Relaxed structures: Al8N4AsP3

A uniaxial stress strained Al8N4AsP3 along [010]. Positive strain is tensile. Indices refer to the conventional cell of the ordered crystal (Cm). The atoms and the rest of the lattice relaxed, so that the only stress is the imposed one.

Al8N4AsP3 (Cm), relaxed in HSE06 (VASP):
{"group": "Cm", "cell": {"a": 11.072, "b": 6.864, "c": 8.317, "beta": 131.69}, "sites": [["Al", "2a", 0.1556, 0, 0.3708], ["Al", "2a", 0.1643, 0.5, 0.3715], ["Al", "2a", 0.2875, 0.5, 0.0436], ["Al", "2a", 0.2896, 0, 0.0403], ["Al", "4b", 0.0455, 0.2471, 0.6319], ["Al", "4b", 0.495, 0.2509, 0.9553], ["As", "2a", 0.3811, 0, 0.393], ["N", "2a", 0.4753, 0.5, 0.0673], ["N", "2a", 0.4799, 0, 0.0684], ["N", "4b", 0.1597, 0.249, 0.9316], ["P", "2a", 0.3862, 0.5, 0.3971], ["P", "4b", 0.24, 0.2509, 0.6053]]}

Al8N4AsP3 (Cm), relaxed in OFR2 (VASP):
{"group": "Cm", "cell": {"a": 11.117, "b": 6.878, "c": 8.33, "beta": 131.82}, "sites": [["Al", "2a", 0.1561, 0, 0.3714], ["Al", "2a", 0.1653, 0.5, 0.3717], ["Al", "2a", 0.2876, 0.5, 0.0442], ["Al", "2a", 0.2896, 0, 0.0409], ["Al", "4b", 0.0461, 0.2474, 0.6315], ["Al", "4b", 0.4944, 0.2511, 0.9546], ["As", "2a", 0.3805, 0, 0.3929], ["N", "2a", 0.4746, 0.5, 0.0663], ["N", "2a", 0.4793, 0, 0.0674], ["N", "4b", 0.16, 0.2491, 0.9326], ["P", "2a", 0.3864, 0.5, 0.3975], ["P", "4b", 0.2397, 0.2512, 0.6051]]}

Al8N4AsP3 (Cm), +0.75% uniaxial strain along [010], relaxed in HSE06 (VASP):
{"group": "Cm", "cell": {"a": 11.069, "b": 6.915, "c": 8.307, "beta": 131.74}, "sites": [["Al", "2a", 0.1557, 0, 0.3709], ["Al", "2a", 0.1642, 0.5, 0.3716], ["Al", "2a", 0.2875, 0.5, 0.0435], ["Al", "2a", 0.2896, 0, 0.0404], ["Al", "4b", 0.0454, 0.247, 0.6318], ["Al", "4b", 0.4949, 0.2509, 0.9552], ["As", "2a", 0.382, 0, 0.3942], ["N", "2a", 0.4751, 0.5, 0.0668], ["N", "2a", 0.4796, 0, 0.0678], ["N", "4b", 0.16, 0.2489, 0.9322], ["P", "2a", 0.3866, 0.5, 0.3979], ["P", "4b", 0.2396, 0.2508, 0.6043]]}

Al8N4AsP3 (Cm), +0.75% uniaxial strain along [010], relaxed in PBEsol (Quantum ESPRESSO):
{"group": "Cm", "cell": {"a": 11.035, "b": 6.907, "c": 8.313, "beta": 131.52}, "sites": [["Al", "2a", 0.1526, 0, 0.371], ["Al", "2a", 0.1635, 0.5, 0.3715], ["Al", "2a", 0.2863, 0.5, 0.0409], ["Al", "2a", 0.2891, 0, 0.038], ["Al", "4b", 0.0445, 0.2474, 0.6319], ["Al", "4b", 0.4965, 0.2513, 0.9576], ["As", "2a", 0.3798, 0, 0.3915], ["N", "2a", 0.4748, 0.5, 0.0656], ["N", "2a", 0.4802, 0, 0.0672], ["N", "4b", 0.161, 0.2488, 0.9331], ["P", "2a", 0.387, 0.5, 0.3963], ["P", "4b", 0.2414, 0.2512, 0.6065]]}

Al8N4AsP3 (Cm), +0.75% uniaxial strain along [010], relaxed in r2SCAN (VASP):
{"group": "Cm", "cell": {"a": 11.1, "b": 6.929, "c": 8.314, "beta": 131.84}, "sites": [["Al", "2a", 0.1567, 0, 0.371], ["Al", "2a", 0.1649, 0.5, 0.3718], ["Al", "2a", 0.2876, 0.5, 0.0444], ["Al", "2a", 0.2895, 0, 0.0413], ["Al", "4b", 0.046, 0.2468, 0.6316], ["Al", "4b", 0.4941, 0.2508, 0.9543], ["As", "2a", 0.3824, 0, 0.395], ["N", "2a", 0.4749, 0.5, 0.0668], ["N", "2a", 0.4794, 0, 0.0679], ["N", "4b", 0.1597, 0.249, 0.932], ["P", "2a", 0.3867, 0.5, 0.3984], ["P", "4b", 0.2391, 0.2508, 0.6037]]}

Al8N4AsP3 (Cm), +0.75% uniaxial strain along [010], relaxed in OFR2 (VASP):
{"group": "Cm", "cell": {"a": 11.105, "b": 6.929, "c": 8.316, "beta": 131.84}, "sites": [["Al", "2a", 0.1571, 0, 0.3711], ["Al", "2a", 0.1643, 0.5, 0.372], ["Al", "2a", 0.2879, 0.5, 0.0445], ["Al", "2a", 0.2893, 0, 0.0405], ["Al", "4b", 0.0457, 0.2464, 0.6315], ["Al", "4b", 0.4942, 0.2507, 0.9546], ["As", "2a", 0.3826, 0, 0.3946], ["N", "2a", 0.4747, 0.5, 0.0657], ["N", "2a", 0.4789, 0, 0.0667], ["N", "4b", 0.1605, 0.249, 0.9333], ["P", "2a", 0.3858, 0.5, 0.3979], ["P", "4b", 0.2393, 0.2505, 0.6041]]}

Al8N4AsP3 (Cm), +1.5% uniaxial strain along [010], relaxed in HSE06 (VASP):
{"group": "Cm", "cell": {"a": 11.065, "b": 6.967, "c": 8.295, "beta": 131.79}, "sites": [["Al", "2a", 0.1559, 0, 0.371], ["Al", "2a", 0.1641, 0.5, 0.3717], ["Al", "2a", 0.2875, 0.5, 0.0435], ["Al", "2a", 0.2895, 0, 0.0405], ["Al", "4b", 0.0453, 0.2469, 0.6317], ["Al", "4b", 0.4949, 0.2509, 0.9551], ["As", "2a", 0.3828, 0, 0.3954], ["N", "2a", 0.4748, 0.5, 0.0662], ["N", "2a", 0.4793, 0, 0.0672], ["N", "4b", 0.1603, 0.2489, 0.9327], ["P", "2a", 0.387, 0.5, 0.3987], ["P", "4b", 0.2391, 0.2507, 0.6033]]}

Al8N4AsP3 (Cm), +1.5% uniaxial strain along [010], relaxed in PBEsol (Quantum ESPRESSO):
{"group": "Cm", "cell": {"a": 11.029, "b": 6.958, "c": 8.3, "beta": 131.57}, "sites": [["Al", "2a", 0.1527, 0, 0.3711], ["Al", "2a", 0.1632, 0.5, 0.3716], ["Al", "2a", 0.2862, 0.5, 0.0408], ["Al", "2a", 0.289, 0, 0.038], ["Al", "4b", 0.0443, 0.2472, 0.6318], ["Al", "4b", 0.4964, 0.2513, 0.9575], ["As", "2a", 0.3808, 0, 0.3927], ["N", "2a", 0.4746, 0.5, 0.0651], ["N", "2a", 0.4799, 0, 0.0665], ["N", "4b", 0.1614, 0.2488, 0.9338], ["P", "2a", 0.3873, 0.5, 0.3971], ["P", "4b", 0.241, 0.2512, 0.6055]]}

Al8N4AsP3 (Cm), +1.5% uniaxial strain along [010], relaxed in r2SCAN (VASP):
{"group": "Cm", "cell": {"a": 11.095, "b": 6.98, "c": 8.302, "beta": 131.89}, "sites": [["Al", "2a", 0.1568, 0, 0.3712], ["Al", "2a", 0.1648, 0.5, 0.3719], ["Al", "2a", 0.2876, 0.5, 0.0444], ["Al", "2a", 0.2895, 0, 0.0414], ["Al", "4b", 0.0459, 0.2467, 0.6315], ["Al", "4b", 0.494, 0.2508, 0.9542], ["As", "2a", 0.3832, 0, 0.3962], ["N", "2a", 0.4747, 0.5, 0.0663], ["N", "2a", 0.4791, 0, 0.0673], ["N", "4b", 0.16, 0.2489, 0.9326], ["P", "2a", 0.3871, 0.5, 0.3993], ["P", "4b", 0.2387, 0.2507, 0.6027]]}

Al8N4AsP3 (Cm), +1.5% uniaxial strain along [010], relaxed in OFR2 (VASP):
{"group": "Cm", "cell": {"a": 11.099, "b": 6.981, "c": 8.304, "beta": 131.9}, "sites": [["Al", "2a", 0.1571, 0, 0.3712], ["Al", "2a", 0.1642, 0.5, 0.3721], ["Al", "2a", 0.2878, 0.5, 0.0445], ["Al", "2a", 0.2893, 0, 0.0405], ["Al", "4b", 0.0456, 0.2464, 0.6314], ["Al", "4b", 0.4942, 0.2507, 0.9545], ["As", "2a", 0.3832, 0, 0.3957], ["N", "2a", 0.4744, 0.5, 0.0651], ["N", "2a", 0.4786, 0, 0.066], ["N", "4b", 0.1609, 0.249, 0.934], ["P", "2a", 0.3864, 0.5, 0.3987], ["P", "4b", 0.2389, 0.2505, 0.6031]]}

Al8N4AsP3 (Cm), +2.25% uniaxial strain along [010], relaxed in HSE06 (VASP):
{"group": "Cm", "cell": {"a": 11.06, "b": 7.018, "c": 8.283, "beta": 131.85}, "sites": [["Al", "2a", 0.156, 0, 0.3711], ["Al", "2a", 0.1639, 0.5, 0.3718], ["Al", "2a", 0.2874, 0.5, 0.0435], ["Al", "2a", 0.2895, 0, 0.0406], ["Al", "4b", 0.0452, 0.2467, 0.6316], ["Al", "4b", 0.4948, 0.2509, 0.955], ["As", "2a", 0.3835, 0, 0.3966], ["N", "2a", 0.4746, 0.5, 0.0657], ["N", "2a", 0.479, 0, 0.0666], ["N", "4b", 0.1606, 0.2488, 0.9333], ["P", "2a", 0.3874, 0.5, 0.3996], ["P", "4b", 0.2387, 0.2507, 0.6023]]}

Al8N4AsP3 (Cm), +2.25% uniaxial strain along [010], relaxed in PBEsol (Quantum ESPRESSO):
{"group": "Cm", "cell": {"a": 11.022, "b": 7.009, "c": 8.287, "beta": 131.63}, "sites": [["Al", "2a", 0.1529, 0, 0.3714], ["Al", "2a", 0.1631, 0.5, 0.3717], ["Al", "2a", 0.286, 0.5, 0.0407], ["Al", "2a", 0.2889, 0, 0.038], ["Al", "4b", 0.0441, 0.2471, 0.6316], ["Al", "4b", 0.4964, 0.2513, 0.9576], ["As", "2a", 0.3816, 0, 0.3939], ["N", "2a", 0.4744, 0.5, 0.0645], ["N", "2a", 0.4796, 0, 0.0658], ["N", "4b", 0.1618, 0.2487, 0.9344], ["P", "2a", 0.3877, 0.5, 0.3978], ["P", "4b", 0.2406, 0.2511, 0.6045]]}

Al8N4AsP3 (Cm), +2.25% uniaxial strain along [010], relaxed in r2SCAN (VASP):
{"group": "Cm", "cell": {"a": 11.09, "b": 7.032, "c": 8.29, "beta": 131.95}, "sites": [["Al", "2a", 0.1569, 0, 0.3713], ["Al", "2a", 0.1647, 0.5, 0.372], ["Al", "2a", 0.2875, 0.5, 0.0444], ["Al", "2a", 0.2895, 0, 0.0414], ["Al", "4b", 0.0458, 0.2466, 0.6314], ["Al", "4b", 0.494, 0.2508, 0.9542], ["As", "2a", 0.384, 0, 0.3974], ["N", "2a", 0.4744, 0.5, 0.0658], ["N", "2a", 0.4788, 0, 0.0668], ["N", "4b", 0.1603, 0.2488, 0.9332], ["P", "2a", 0.3875, 0.5, 0.4001], ["P", "4b", 0.2383, 0.2507, 0.6017]]}

Al8N4AsP3 (Cm), +2.25% uniaxial strain along [010], relaxed in OFR2 (VASP):
{"group": "Cm", "cell": {"a": 11.093, "b": 7.032, "c": 8.291, "beta": 131.95}, "sites": [["Al", "2a", 0.1571, 0, 0.3713], ["Al", "2a", 0.1641, 0.5, 0.3722], ["Al", "2a", 0.2878, 0.5, 0.0444], ["Al", "2a", 0.2892, 0, 0.0406], ["Al", "4b", 0.0455, 0.2464, 0.6313], ["Al", "4b", 0.4941, 0.2507, 0.9545], ["As", "2a", 0.384, 0, 0.3969], ["N", "2a", 0.4741, 0.5, 0.0645], ["N", "2a", 0.4783, 0, 0.0654], ["N", "4b", 0.1612, 0.2489, 0.9346], ["P", "2a", 0.3869, 0.5, 0.3997], ["P", "4b", 0.2384, 0.2505, 0.6021]]}

Al8N4AsP3 (Cm), +2.25% uniaxial strain along [010], other dimensions held, relaxed in HSE06 (VASP):
{"group": "Cm", "cell": {"a": 11.071, "b": 7.018, "c": 8.317, "beta": 131.68}, "sites": [["Al", "2a", 0.156, 0, 0.3709], ["Al", "2a", 0.1639, 0.5, 0.3716], ["Al", "2a", 0.2876, 0.5, 0.0442], ["Al", "2a", 0.2895, 0, 0.0411], ["Al", "4b", 0.0453, 0.2468, 0.6318], ["Al", "4b", 0.4943, 0.2509, 0.9544], ["As", "2a", 0.3837, 0, 0.3965], ["N", "2a", 0.4749, 0.5, 0.0665], ["N", "2a", 0.4793, 0, 0.0674], ["N", "4b", 0.1602, 0.2488, 0.9325], ["P", "2a", 0.3876, 0.5, 0.3996], ["P", "4b", 0.2389, 0.2507, 0.6024]]}

Al8N4AsP3 (Cm), +2.25% uniaxial strain along [010], other dimensions held, relaxed in PBEsol (Quantum ESPRESSO):
{"group": "Cm", "cell": {"a": 11.036, "b": 7.009, "c": 8.327, "beta": 131.43}, "sites": [["Al", "2a", 0.153, 0, 0.371], ["Al", "2a", 0.1629, 0.5, 0.3714], ["Al", "2a", 0.2863, 0.5, 0.0415], ["Al", "2a", 0.2889, 0, 0.0388], ["Al", "4b", 0.0444, 0.247, 0.632], ["Al", "4b", 0.4957, 0.2512, 0.9567], ["As", "2a", 0.3821, 0, 0.3941], ["N", "2a", 0.4748, 0.5, 0.0654], ["N", "2a", 0.4798, 0, 0.0666], ["N", "4b", 0.1613, 0.2487, 0.9335], ["P", "2a", 0.3879, 0.5, 0.3979], ["P", "4b", 0.2407, 0.251, 0.6044]]}

Al8N4AsP3 (Cm), +2.25% uniaxial strain along [010], other dimensions held, relaxed in r2SCAN (VASP):
{"group": "Cm", "cell": {"a": 11.104, "b": 7.032, "c": 8.326, "beta": 131.78}, "sites": [["Al", "2a", 0.1569, 0, 0.3711], ["Al", "2a", 0.1647, 0.5, 0.3719], ["Al", "2a", 0.2877, 0.5, 0.0451], ["Al", "2a", 0.2895, 0, 0.042], ["Al", "4b", 0.0459, 0.2467, 0.6316], ["Al", "4b", 0.4935, 0.2508, 0.9536], ["As", "2a", 0.3841, 0, 0.3972], ["N", "2a", 0.4748, 0.5, 0.0666], ["N", "2a", 0.4791, 0, 0.0675], ["N", "4b", 0.1599, 0.2488, 0.9324], ["P", "2a", 0.3877, 0.5, 0.4002], ["P", "4b", 0.2384, 0.2506, 0.6018]]}

Al8N4AsP3 (Cm), +2.25% uniaxial strain along [010], other dimensions held, relaxed in OFR2 (VASP):
{"group": "Cm", "cell": {"a": 11.115, "b": 7.032, "c": 8.329, "beta": 131.81}, "sites": [["Al", "2a", 0.1572, 0, 0.3712], ["Al", "2a", 0.1643, 0.5, 0.3721], ["Al", "2a", 0.288, 0.5, 0.0449], ["Al", "2a", 0.2893, 0, 0.0412], ["Al", "4b", 0.0456, 0.2463, 0.6314], ["Al", "4b", 0.4937, 0.2506, 0.9539], ["As", "2a", 0.384, 0, 0.3968], ["N", "2a", 0.4745, 0.5, 0.0654], ["N", "2a", 0.4787, 0, 0.0663], ["N", "4b", 0.1607, 0.2489, 0.9337], ["P", "2a", 0.3869, 0.5, 0.3996], ["P", "4b", 0.2386, 0.2505, 0.6022]]}
